Relaxed structures: Rh3In

In Rh3In, every In atom was replaced by Al, Ga or Cd. Each began in the structure of Rh3In, and the atoms and the lattice relaxed within its symmetry.

Rh3In (P63/mmc), relaxed in PBEsol (our DFT code):
{"group": "P6_3/mmc", "cell": {"a": 5.539, "c": 4.477}, "sites": [["In", "2c", "1/3", "2/3", 0.25], ["Rh", "6h", 0.1628, 0.3256, 0.75]]}

Rh3In (P63/mmc), relaxed in LDA (VASP):
{"group": "P6_3/mmc", "cell": {"a": 5.5, "c": 4.446}, "sites": [["In", "2c", "1/3", "2/3", 0.25], ["Rh", "6h", 0.1628, 0.3255, 0.75]]}

Rh3In (P63/mmc), relaxed in mBEEF (VASP):
{"group": "P6_3/mmc", "cell": {"a": 5.542, "c": 4.487}, "sites": [["In", "2c", "1/3", "2/3", 0.25], ["Rh", "6h", 0.1623, 0.3246, 0.75]]}

Rh3In (P63/mmc), relaxed in r2SCAN+SOC (our DFT code):
{"group": "P6_3/mmc", "cell": {"a": 5.569, "c": 4.499}, "sites": [["In", "2c", "1/3", "2/3", 0.25], ["Rh", "6h", 0.1628, 0.3255, 0.75]]}

Rh3In (P63/mmc), relaxed in HSE06 (our DFT code):
{"group": "P6_3/mmc", "cell": {"a": 5.544, "c": 4.487}, "sites": [["In", "2c", "1/3", "2/3", 0.25], ["Rh", "6h", 0.1627, 0.3253, 0.75]]}

Rh3Al (P63/mmc), relaxed in r2SCAN+SOC (our DFT code):
{"group": "P6_3/mmc", "cell": {"a": 5.4, "c": 4.33}, "sites": [["Al", "2c", "1/3", "2/3", 0.25], ["Rh", "6h", 0.1673, 0.3346, 0.75]]}

Rh3Al (P63/mmc), relaxed in HSE06 (our DFT code):
{"group": "P6_3/mmc", "cell": {"a": 5.375, "c": 4.312}, "sites": [["Al", "2c", "1/3", "2/3", 0.25], ["Rh", "6h", 0.1673, 0.3346, 0.75]]}

Rh3Ga (P63/mmc), relaxed in PBEsol (our DFT code):
{"group": "P6_3/mmc", "cell": {"a": 5.384, "c": 4.332}, "sites": [["Ga", "2c", "1/3", "2/3", 0.25], ["Rh", "6h", 0.1669, 0.3339, 0.75]]}

Rh3Ga (P63/mmc), relaxed in LDA (VASP):
{"group": "P6_3/mmc", "cell": {"a": 5.347, "c": 4.301}, "sites": [["Ga", "2c", "1/3", "2/3", 0.25], ["Rh", "6h", 0.1669, 0.3338, 0.75]]}

Rh3Ga (P63/mmc), relaxed in r2SCAN+SOC (our DFT code):
{"group": "P6_3/mmc", "cell": {"a": 5.406, "c": 4.353}, "sites": [["Ga", "2c", "1/3", "2/3", 0.25], ["Rh", "6h", 0.167, 0.3339, 0.75]]}

Rh3Ga (P63/mmc), relaxed in HSE06 (our DFT code):
{"group": "P6_3/mmc", "cell": {"a": 5.385, "c": 4.342}, "sites": [["Ga", "2c", "1/3", "2/3", 0.25], ["Rh", "6h", 0.1668, 0.3336, 0.75]]}

Rh3Cd (P63/mmc), relaxed in PBEsol (our DFT code):
{"group": "P6_3/mmc", "cell": {"a": 5.496, "c": 4.501}, "sites": [["Cd", "2c", "1/3", "2/3", 0.25], ["Rh", "6h", 0.1631, 0.3261, 0.75]]}

Rh3Cd (P63/mmc), relaxed in LDA (VASP):
{"group": "P6_3/mmc", "cell": {"a": 5.462, "c": 4.473}, "sites": [["Cd", "2c", "1/3", "2/3", 0.25], ["Rh", "6h", 0.1629, 0.3258, 0.75]]}

Rh3Cd (P63/mmc), relaxed in mBEEF (VASP):
{"group": "P6_3/mmc", "cell": {"a": 5.514, "c": 4.525}, "sites": [["Cd", "2c", "1/3", "2/3", 0.25], ["Rh", "6h", 0.1614, 0.3229, 0.75]]}

Rh3Cd (P63/mmc), relaxed in r2SCAN+SOC (our DFT code):
{"group": "P6_3/mmc", "cell": {"a": 5.528, "c": 4.533}, "sites": [["Cd", "2c", "1/3", "2/3", 0.25], ["Rh", "6h", 0.1628, 0.3256, 0.75]]}

Rh3Cd (P63/mmc), relaxed in HSE06 (our DFT code):
{"group": "P6_3/mmc", "cell": {"a": 5.521, "c": 4.514}, "sites": [["Cd", "2c", "1/3", "2/3", 0.25], ["Rh", "6h", 0.1615, 0.3231, 0.75]]}

Rh3Al (P63/mmc), held on the lattice of Rh3In, relaxed in r2SCAN (our DFT code):
{"group": "P6_3/mmc", "cell": {"a": 5.566, "c": 4.503}, "sites": [["Al", "2c", "1/3", "2/3", 0.25], ["Rh", "6h", 0.1668, 0.3336, 0.75]]}

Rh3Al (P63/mmc), held on the lattice of Rh3In, relaxed in PBEsol (our DFT code):
{"group": "P6_3/mmc", "cell": {"a": 5.539, "c": 4.477}, "sites": [["Al", "2c", "1/3", "2/3", 0.25], ["Rh", "6h", 0.1666, 0.3332, 0.75]]}

Rh3Al (P63/mmc), held on the lattice of Rh3In, relaxed in LDA (VASP):
{"group": "P6_3/mmc", "cell": {"a": 5.5, "c": 4.446}, "sites": [["Al", "2c", "1/3", "2/3", 0.25], ["Rh", "6h", 0.1665, 0.3331, 0.75]]}

Rh3Al (P63/mmc), held on the lattice of Rh3In, relaxed in r2SCAN+SOC (our DFT code):
{"group": "P6_3/mmc", "cell": {"a": 5.569, "c": 4.499}, "sites": [["Al", "2c", "1/3", "2/3", 0.25], ["Rh", "6h", 0.1668, 0.3336, 0.75]]}

Rh3Al (P63/mmc), held on the lattice of Rh3In, relaxed in HSE06 (our DFT code):
{"group": "P6_3/mmc", "cell": {"a": 5.544, "c": 4.487}, "sites": [["Al", "2c", "1/3", "2/3", 0.25], ["Rh", "6h", 0.1667, 0.3334, 0.75]]}
